Relaxed structures: ScInAlN3

In ScInAlN3, every In atom was replaced by Ga or Y. Each began in the structure of ScInAlN3, and the atoms and the lattice relaxed within its symmetry.

ScInAlN3 (P3m1), relaxed in LDA (GPAW):
{"group": "P3m1", "cell": {"a": 3.092, "c": 7.53}, "sites": [["Al", "1a", 0, 0, 0.9957], ["In", "1b", "1/3", "2/3", 0.3293], ["N", "1a", 0, 0, 0.5108], ["N", "1b", "1/3", "2/3", 0.8466], ["N", "1c", "2/3", "1/3", 0.1403], ["Sc", "1c", "2/3", "1/3", 0.6773]]}

ScGaAlN3 (P3m1), held on the lattice of ScInAlN3, relaxed in LDA (GPAW):
{"group": "P3m1", "cell": {"a": 3.092, "c": 7.53}, "sites": [["Al", "1a", 0, 0, 0.0032], ["Ga", "1b", "1/3", "2/3", 0.3302], ["N", "1a", 0, 0, 0.4928], ["N", "1b", "1/3", "2/3", 0.8467], ["N", "1c", "2/3", "1/3", 0.1579], ["Sc", "1c", "2/3", "1/3", 0.6693]]}
